Relaxed structures: Ti4CoAl3

Films of Ti4CoAl3 with (010) faces were cut to different thicknesses. Each has the bulk's composition, and bare surfaces. Indices refer to the conventional cell of the ordered crystal (Cm). The in-plane lattice was held at the bulk's, and all atoms relaxed.

The (010) surface of Ti4CoAl3 (Cm), 4.5 Å film, spin-polarized, relaxed in r2SCAN:
24
Lattice="9.6017 -0.0448 0 -3.2783 8.4713 0 0 0 15.9986" pbc="T T F"
Ti 1.821 4.396 6.157
Al 7.446 2.637 6.426
Ti 0.581 1.346 6.583
Co 4.675 3.914 6.555
Ti -1.136 6.19 6.645
Al 5.668 6.838 6.578
Ti 2.85 8.134 6.593
Al 3.334 0.334 6.654
Ti 8.085 0.546 7.999
Ti 5.337 1.919 7.999
Al 2.734 2.747 7.999
Ti -0.025 3.732 7.999
Al 6.554 4.638 7.999
Ti 3.657 5.527 7.999
Al 1.134 6.42 7.999
Co -2.075 8.011 7.999
Al 3.334 0.334 9.345
Ti 0.581 1.346 9.416
Co 4.675 3.914 9.444
Ti -1.136 6.19 9.354
Al 5.668 6.838 9.421
Ti 2.85 8.134 9.405
Al 7.446 2.637 9.572
Ti 1.821 4.396 9.841

The (010) surface of Ti4CoAl3 (Cm), 4.5 Å film, spin-polarized, relaxed in PBEsol:
24
Lattice="9.4647 -0.0023 0 -3.1939 8.4959 0 0 0 15.9986" pbc="T T F"
Ti 2.172 4.479 6.442
Ti 0.45 1.473 6.46
Al 7.298 2.771 6.451
Al 3.335 0.088 6.624
Al 5.896 7.196 6.611
Ti 2.871 8.114 6.575
Ti -1.097 5.981 6.717
Co 4.153 3.749 6.811
Co 1.288 0.029 7.999
Ti 7.917 0.69 7.999
Ti 5.233 1.812 7.999
Al 2.501 2.341 7.999
Ti 0.013 3.767 7.999
Al 6.258 4.692 7.999
Ti 3.844 5.97 7.999
Al 1.231 6.425 7.999
Co 4.153 3.749 9.187
Ti -1.097 5.981 9.282
Al 3.335 0.088 9.375
Al 5.896 7.196 9.388
Ti 2.871 8.114 9.423
Ti 0.45 1.473 9.539
Al 7.298 2.771 9.548
Ti 2.172 4.479 9.557

The (010) surface of Ti4CoAl3 (Cm), 6.0 Å film, relaxed in r2SCAN (doubtful: the cells may differ in a second way, such as a distortion that only some of them made, so their differences needn't come from the stated change):
32
Lattice="9.6017 -0.0448 0 -3.2783 8.4713 0 0 0 17.4979" pbc="T T F"
Al 0.434 8.128 6.103
Ti 1.697 5.303 6.249
Al 7.211 3.234 6.549
Ti 3.028 7.572 6.457
Al 5.669 6.661 6.614
Ti 1.283 0.725 6.653
Ti -1.236 5.929 6.713
Co 4.669 4.303 6.866
Ti 8.051 0.584 7.491
Ti 5.232 1.685 7.549
Al 2.585 3.058 7.744
Ti -0.107 3.955 8.027
Co -2.067 7.558 8.142
Ti 3.638 5.656 8.326
Al 0.919 6.704 8.276
Al 6.303 4.828 8.572
Al 3.141 0.615 8.926
Ti 0.477 1.443 9.172
Al 7.359 2.446 9.221
Co 4.373 3.3 9.356
Ti 3.055 8.168 9.471
Al 5.746 7.272 9.754
Ti -1.208 5.943 9.949
Ti 1.611 4.842 10.007
Co 1.507 0.09 10.632
Ti 5.204 1.671 10.784
Ti 4.445 4.938 10.845
Al 2.507 2.448 10.884
Al 0.771 7.492 10.949
Ti -0.133 3.359 11.041
Ti 8.137 1.045 11.249
Al 6.874 3.87 11.395

The (010) surface of Ti4CoAl3 (Cm), 6.0 Å film, relaxed in PBEsol (doubtful: the cells may differ in a second way, such as a distortion that only some of them made, so their differences needn't come from the stated change):
32
Lattice="9.4647 -0.0023 0 -3.1939 8.4959 0 0 0 17.4979" pbc="T T F"
Al 0.36 8.173 6.181
Ti 1.714 5.302 6.308
Al 7.154 3.24 6.53
Ti 2.953 7.637 6.506
Al 5.614 6.717 6.598
Ti 1.204 0.877 6.693
Ti -1.181 5.899 6.667
Co 4.662 4.303 6.882
Ti 7.947 0.599 7.502
Ti 5.15 1.727 7.495
Al 2.611 3.096 7.795
Ti -0.097 3.959 8.066
Co -1.892 7.604 8.075
Ti 3.616 5.717 8.314
Al 0.873 6.702 8.299
Al 6.285 4.893 8.554
Al 3.15 0.646 8.944
Ti 0.481 1.47 9.184
Al 7.202 2.453 9.198
Co 4.437 3.355 9.423
Ti 3.039 8.206 9.432
Al 5.746 7.343 9.702
Ti 1.618 4.849 9.996
Ti -1.18 5.976 10.003
Co 1.527 0.057 10.616
Ti 5.148 1.65 10.831
Ti 4.339 5.124 10.805
Al 2.478 2.47 10.9
Ti -0.183 3.39 10.992
Al 0.825 7.489 10.968
Ti 8.043 1.053 11.19
Al 6.689 3.924 11.316

The (010) surface of Ti4CoAl3 (Cm), 7.5 Å film, relaxed in r2SCAN:
40
Lattice="9.6017 -0.0448 0 -3.2783 8.4713 0 0 0 18.9972" pbc="T T F"
Al 7.187 2.655 6.343
Al 3.369 0.385 6.429
Ti 2.919 7.865 6.427
Ti 0.683 1.163 6.509
Ti 1.69 4.948 6.558
Ti -1.13 6.116 6.646
Al 5.823 6.878 6.598
Co 4.678 3.532 6.865
Ti 8.17 0.595 7.772
Al 2.622 2.791 7.932
Ti -0.223 3.607 7.858
Ti 5.294 1.626 7.957
Co -1.778 8.016 8.011
Al 6.447 4.589 8.057
Ti 3.804 5.599 8.052
Al 1.003 7.036 8.082
Al 3.216 0.551 9.499
Ti 0.563 1.464 9.499
Al 7.416 2.504 9.499
Co 4.537 3.508 9.499
Ti 1.615 4.799 9.499
Ti -1.074 5.866 9.499
Al 5.937 7.072 9.499
Ti 3.142 7.964 9.499
Al 6.447 4.589 10.94
Ti 3.804 5.599 10.945
Al 1.003 7.036 10.915
Ti 5.294 1.626 11.041
Co -1.778 8.016 10.987
Al 2.622 2.791 11.065
Ti -0.223 3.607 11.139
Ti 8.17 0.595 11.225
Co 4.678 3.532 12.132
Ti 1.69 4.948 12.44
Ti -1.13 6.116 12.351
Al 5.823 6.878 12.399
Ti 0.683 1.163 12.488
Al 3.369 0.385 12.568
Ti 2.919 7.865 12.57
Al 7.187 2.655 12.654

The (010) surface of Ti4CoAl3 (Cm), 7.5 Å film, relaxed in PBEsol:
40
Lattice="9.4647 -0.0023 0 -3.1939 8.4959 0 0 0 18.9972" pbc="T T F"
Al 7.087 2.695 6.345
Al 3.312 0.378 6.44
Ti 2.951 7.954 6.442
Ti 0.666 1.175 6.552
Ti 1.695 4.987 6.591
Al 5.762 6.941 6.599
Ti -1.047 6.097 6.686
Co 4.611 3.596 6.888
Ti 8.058 0.638 7.774
Ti -0.205 3.602 7.901
Ti 5.205 1.661 7.96
Al 2.582 2.824 7.965
Co -1.741 7.996 8.003
Al 6.395 4.647 8.054
Ti 3.766 5.659 8.063
Al 1.065 7.08 8.09
Al 3.145 0.544 9.499
Ti 0.534 1.454 9.499
Al 7.29 2.531 9.499
Co 4.514 3.568 9.499
Ti 1.603 4.844 9.499
Ti -1.012 5.889 9.499
Al 5.865 7.129 9.499
Ti 3.154 8.057 9.499
Al 6.395 4.647 10.943
Ti 3.766 5.659 10.934
Al 1.065 7.08 10.907
Ti 5.205 1.661 11.037
Al 2.582 2.824 11.032
Co -1.741 7.996 10.994
Ti -0.205 3.602 11.097
Ti 8.058 0.638 11.223
Co 4.611 3.596 12.109
Ti -1.047 6.097 12.311
Ti 0.666 1.175 12.445
Ti 1.695 4.987 12.406
Al 5.762 6.941 12.398
Al 3.312 0.378 12.557
Ti 2.951 7.954 12.555
Al 7.087 2.695 12.652
